Relaxed structures: LiZnAs

Films of LiZnAs with (110) faces were cut to different thicknesses. Each has the bulk's composition, and bare surfaces. The in-plane lattice was held at the bulk's, and all atoms relaxed.

LiZnAs (F-43m), relaxed in HSE06:
{"group": "F-43m", "cell": {"a": 5.932}, "sites": [["As", "4c", 0.25, 0.25, 0.25], ["Li", "4a", 0, 0, 0], ["Zn", "4b", 0, 0, 0.5]]}

LiZnAs (F-43m), relaxed in r2SCAN+D3(BJ):
{"group": "F-43m", "cell": {"a": 5.857}, "sites": [["As", "4c", 0.25, 0.25, 0.25], ["Li", "4a", 0, 0, 0], ["Zn", "4b", 0, 0, 0.5]]}

The (110) surface of LiZnAs (F-43m), 4.2 Å film, relaxed in HSE06:
6
Lattice="5.9324 0 0 0 4.1948 0 0 0 15.0769" pbc="T T F"
Li 3.053 2.097 6.29
As 4.58 0 6.443
Zn 5.715 2.097 7.038
Zn 2.749 0 8.039
As 1.613 2.097 8.634
Li 0.087 0 8.787

The (110) surface of LiZnAs (F-43m), 4.2 Å film, relaxed in PBEsol:
6
Lattice="5.8742 0 0 0 4.1537 0 0 0 15.0769" pbc="T T F"
Li 3.004 2.077 6.281
As 4.555 0 6.434
Zn 5.658 2.077 7.071
Zn 2.721 0 8.005
As 1.618 2.077 8.643
Li 0.067 0 8.796

The (110) surface of LiZnAs (F-43m), 4.2 Å film, relaxed in r2SCAN:
6
Lattice="5.9052 0 0 0 4.1756 0 0 0 15.0769" pbc="T T F"
Li 3.031 2.088 6.259
As 4.572 0 6.454
Zn 5.683 2.088 7.06
Zn 2.731 0 8.017
As 1.62 2.088 8.622
Li 0.078 0 8.818

The (110) surface of LiZnAs (F-43m), 4.2 Å film, relaxed in r2SCAN+D3(BJ):
6
Lattice="5.8565 0 0 0 4.1412 0 0 0 15.0769" pbc="T T F"
Li 2.991 2.071 6.252
As 4.539 0 6.431
Zn 5.647 2.071 7.058
Zn 2.719 0 8.019
As 1.611 2.071 8.646
Li 0.063 0 8.825

The (110) surface of LiZnAs (F-43m), 8.3 Å film, relaxed in HSE06:
12
Lattice="5.9324 0 0 0 4.1948 0 0 0 19.2306" pbc="T T F"
Li 2.962 2.097 6.315
As 4.479 0 6.393
Zn 5.633 2.097 6.923
Zn 3.072 0 8.491
As 1.572 2.097 8.536
Li 0.079 0 8.6
Li 3.045 2.097 10.631
As 4.538 0 10.695
Zn 0.106 2.097 10.739
Zn 2.667 0 12.307
As 1.513 2.097 12.838
Li 5.928 0 12.916

The (110) surface of LiZnAs (F-43m), 8.3 Å film, relaxed in PBEsol:
12
Lattice="5.8742 0 0 0 4.1537 0 0 0 19.2306" pbc="T T F"
Li 2.906 2.077 6.322
As 4.441 0 6.415
Zn 5.57 2.077 6.971
Zn 3.052 0 8.508
Li 0.086 0 8.607
As 1.568 2.077 8.551
Li 3.023 2.077 10.623
As 4.505 0 10.679
Zn 0.115 2.077 10.723
Zn 2.633 0 12.259
As 1.504 2.077 12.816
Li 5.843 0 12.909

The (110) surface of LiZnAs (F-43m), 8.3 Å film, relaxed in r2SCAN:
12
Lattice="5.9052 0 0 0 4.1756 0 0 0 19.2306" pbc="T T F"
Li 2.933 2.088 6.294
As 4.467 0 6.413
Zn 5.604 2.088 6.946
Zn 3.059 0 8.498
As 1.57 2.088 8.539
Li 0.083 0 8.608
Li 3.036 2.088 10.623
As 4.522 0 10.692
Zn 0.106 2.088 10.733
Zn 2.651 0 12.284
As 1.514 2.088 12.817
Li 5.886 0 12.937

The (110) surface of LiZnAs (F-43m), 8.3 Å film, relaxed in r2SCAN+D3(BJ):
12
Lattice="5.8565 0 0 0 4.1412 0 0 0 19.2306" pbc="T T F"
Li 2.894 2.071 6.301
As 4.429 0 6.409
Zn 5.562 2.071 6.952
Zn 3.042 0 8.504
As 1.561 2.071 8.549
Li 0.082 0 8.608
Li 3.01 2.071 10.622
As 4.489 0 10.681
Zn 0.114 2.071 10.727
Zn 2.633 0 12.279
As 1.501 2.071 12.821
Li 5.822 0 12.93

The (110) surface of LiZnAs (F-43m), 12.5 Å film, relaxed in HSE06:
18
Lattice="5.9324 0 0 0 4.1948 0 0 0 23.3843" pbc="T T F"
Li 2.941 2.097 6.292
As 4.457 0 6.366
Zn 5.608 2.097 6.901
Zn 3.062 0 8.478
As 1.555 2.097 8.519
Li 0.067 0 8.575
Li 3.001 2.097 10.639
As 4.486 0 10.651
Zn 0.038 2.097 10.65
Li 0.034 0 12.745
Zn 3.004 0 12.734
As 1.519 2.097 12.733
Li 3.033 2.097 14.809
As 4.521 0 14.866
Zn 0.096 2.097 14.906
Zn 2.642 0 16.483
As 1.491 2.097 17.019
Li 5.908 0 17.092

The (110) surface of LiZnAs (F-43m), 12.5 Å film, relaxed in PBEsol:
18
Lattice="5.8742 0 0 0 4.1537 0 0 0 23.3843" pbc="T T F"
Li 2.884 2.077 6.32
As 4.417 0 6.407
Zn 5.544 2.077 6.97
Zn 3.038 0 8.511
Li 0.07 0 8.607
As 1.55 2.077 8.553
As 4.444 0 10.66
Zn 0.042 2.077 10.657
Li 2.976 2.077 10.653
Li 0.039 0 12.732
Zn 2.979 0 12.727
As 1.507 2.077 12.724
As 4.487 0 14.831
Li 3.007 2.077 14.778
Zn 0.101 2.077 14.873
Zn 2.607 0 16.414
As 1.48 2.077 16.977
Li 5.822 0 17.065

The (110) surface of LiZnAs (F-43m), 12.5 Å film, relaxed in r2SCAN:
18
Lattice="5.9052 0 0 0 4.1756 0 0 0 23.3843" pbc="T T F"
Li 2.911 2.088 6.281
As 4.443 0 6.395
Zn 5.577 2.088 6.935
Zn 3.047 0 8.494
As 1.551 2.088 8.532
Li 0.07 0 8.592
Li 2.989 2.088 10.643
As 4.468 0 10.656
Zn 0.04 2.088 10.655
Li 0.037 0 12.742
Zn 2.993 0 12.729
As 1.515 2.088 12.728
Li 3.023 2.088 14.792
As 4.504 0 14.853
Zn 0.095 2.088 14.89
Zn 2.624 0 16.45
As 1.491 2.088 16.989
Li 5.864 0 17.103

The (110) surface of LiZnAs (F-43m), 12.5 Å film, relaxed in r2SCAN+D3(BJ):
18
Lattice="5.8565 0 0 0 4.1412 0 0 0 23.3843" pbc="T T F"
Li 2.871 2.071 6.303
As 4.404 0 6.409
Zn 5.534 2.071 6.956
Zn 3.027 0 8.515
Li 0.067 0 8.61
As 1.541 2.071 8.556
As 4.434 0 10.662
Zn 0.044 2.071 10.662
Li 2.968 2.071 10.653
Li 0.039 0 12.732
Zn 2.973 0 12.723
As 1.506 2.071 12.723
As 4.47 0 14.828
Li 2.996 2.071 14.774
Zn 0.099 2.071 14.87
Zn 2.606 0 16.429
As 1.476 2.071 16.976
Li 5.799 0 17.081

The (110) surface of LiZnAs (F-43m), 16.6 Å film, relaxed in HSE06:
24
Lattice="5.9324 0 0 0 4.1948 0 0 0 27.538" pbc="T T F"
As 4.446 0 6.343
Li 2.931 2.097 6.273
Zn 5.597 2.097 6.881
Zn 3.053 0 8.457
As 1.544 2.097 8.501
Li 0.055 0 8.554
As 4.474 0 10.629
Zn 0.024 2.097 10.629
Li 2.992 2.097 10.618
Li 0.031 0 12.722
Zn 2.999 0 12.722
As 1.515 2.097 12.714
As 4.481 0 14.824
Zn 0.033 2.097 14.816
Li 2.997 2.097 14.816
Li 0.026 0 16.92
Zn 2.99 0 16.909
As 1.508 2.097 16.909
As 4.51 0 19.037
Li 3.021 2.097 18.984
Zn 0.087 2.097 19.081
Zn 2.631 0 20.657
As 1.48 2.097 21.195
Li 5.897 0 21.265

The (110) surface of LiZnAs (F-43m), 16.6 Å film, relaxed in PBEsol:
24
Lattice="5.8742 0 0 0 4.1537 0 0 0 27.538" pbc="T T F"
Li 2.872 2.077 6.321
As 4.406 0 6.406
Zn 5.532 2.077 6.97
Zn 3.028 0 8.511
Li 0.058 0 8.606
As 1.538 2.077 8.556
As 4.433 0 10.659
Zn 0.028 2.077 10.657
Li 2.968 2.077 10.651
Li 0.034 0 12.732
Zn 2.972 0 12.732
As 1.502 2.077 12.724
As 4.439 0 14.814
Zn 0.035 2.077 14.806
Li 2.971 2.077 14.806
Li 0.031 0 16.887
Zn 2.965 0 16.881
As 1.496 2.077 16.879
Li 2.995 2.077 18.932
As 4.475 0 18.982
Zn 0.091 2.077 19.027
Zn 2.595 0 20.568
As 1.469 2.077 21.132
Li 5.809 0 21.217

The (110) surface of LiZnAs (F-43m), 16.6 Å film, relaxed in r2SCAN:
24
Lattice="5.9052 0 0 0 4.1756 0 0 0 27.538" pbc="T T F"
Li 2.899 2.088 6.27
As 4.432 0 6.381
Zn 5.564 2.088 6.924
Zn 3.038 0 8.482
As 1.539 2.088 8.523
Li 0.058 0 8.579
As 4.456 0 10.643
Zn 0.026 2.088 10.644
Li 2.981 2.088 10.631
Li 0.033 0 12.727
Zn 2.988 0 12.725
As 1.51 2.088 12.719
As 4.463 0 14.819
Zn 0.036 2.088 14.812
Li 2.986 2.088 14.811
Li 0.028 0 16.907
Zn 2.979 0 16.894
As 1.504 2.088 16.895
As 4.492 0 19.015
Li 3.011 2.088 18.959
Zn 0.085 2.088 19.056
Zn 2.612 0 20.614
As 1.48 2.088 21.157
Li 5.852 0 21.268

The (110) surface of LiZnAs (F-43m), 16.6 Å film, relaxed in r2SCAN+D3(BJ):
24
Lattice="5.8565 0 0 0 4.1412 0 0 0 27.538" pbc="T T F"
Li 2.858 2.071 6.31
As 4.392 0 6.412
Zn 5.521 2.071 6.962
Zn 3.017 0 8.52
Li 0.055 0 8.615
As 1.529 2.071 8.564
As 4.422 0 10.666
Zn 0.03 2.071 10.666
Li 2.958 2.071 10.657
Li 0.035 0 12.735
Zn 2.965 0 12.734
As 1.5 2.071 12.728
As 4.428 0 14.81
Zn 0.037 2.071 14.804
Li 2.963 2.071 14.803
Li 0.03 0 16.881
Zn 2.958 0 16.872
As 1.493 2.071 16.872
Li 2.983 2.071 18.923
As 4.457 0 18.974
Zn 0.089 2.071 19.018
Zn 2.593 0 20.576
As 1.464 2.071 21.126
Li 5.787 0 21.228
